Relaxed structures: NaSbO2

Biaxial strain was applied to NaSbO2 in the (110) plane. Positive strain is tensile. Indices refer to the conventional cell of the ordered crystal (P4mm). The atoms and the rest of the lattice relaxed, so that the only stress is the imposed one.

NaSbO2 (P4mm), relaxed in PBEsol (VASP) (doubtful):
{"group": "P4mm", "cell": {"a": 3.901, "c": 3.913}, "sites": [["Na", "1b", 0.5, 0.5, 0.7237], ["O", "2c", 0, 0.5, 0.028], ["Sb", "1a", 0, 0, 0.2203]]}

NaSbO2 (P4mm), -2% biaxial strain in the (110) plane, relaxed in PBEsol (VASP) (doubtful):
{"group": "Cmm2", "cell": {"a": 5.407, "b": 5.545, "c": 3.835}, "sites": [["Na", "2b", 0, 0.5, 0.7147], ["O", "4c", 0.25, 0.25, 0.0288], ["Sb", "2a", 0, 0, 0.2277]]}

NaSbO2 (P4mm), -1% biaxial strain in the (110) plane, relaxed in PBEsol (VASP) (doubtful):
{"group": "Cmm2", "cell": {"a": 5.462, "b": 5.531, "c": 3.874}, "sites": [["Na", "2b", 0, 0.5, 0.7191], ["O", "4c", 0.25, 0.25, 0.0284], ["Sb", "2a", 0, 0, 0.224]]}

NaSbO2 (P4mm), +1% biaxial strain in the (110) plane, relaxed in PBEsol (VASP) (doubtful):
{"group": "Cmm2", "cell": {"a": 5.506, "b": 5.573, "c": 3.952}, "sites": [["Na", "2b", 0, 0.5, 0.2719], ["O", "4c", 0.25, 0.25, 0.9723], ["Sb", "2a", 0, 0, 0.7835]]}

NaSbO2 (P4mm), +2% biaxial strain in the (110) plane, relaxed in PBEsol (VASP) (doubtful):
{"group": "Cmm2", "cell": {"a": 5.496, "b": 5.628, "c": 3.991}, "sites": [["Na", "2b", 0, 0.5, 0.2671], ["O", "4c", 0.25, 0.25, 0.9728], ["Sb", "2a", 0, 0, 0.7873]]}

NaSbO2 (P4mm), +2% biaxial strain in the (110) plane, other dimensions held, relaxed in PBEsol (VASP) (doubtful):
{"group": "Cmm2", "cell": {"a": 5.518, "b": 5.628, "c": 3.991}, "sites": [["Na", "2b", 0, 0.5, 0.2663], ["O", "4c", 0.25, 0.25, 0.9727], ["Sb", "2a", 0, 0, 0.7883]]}
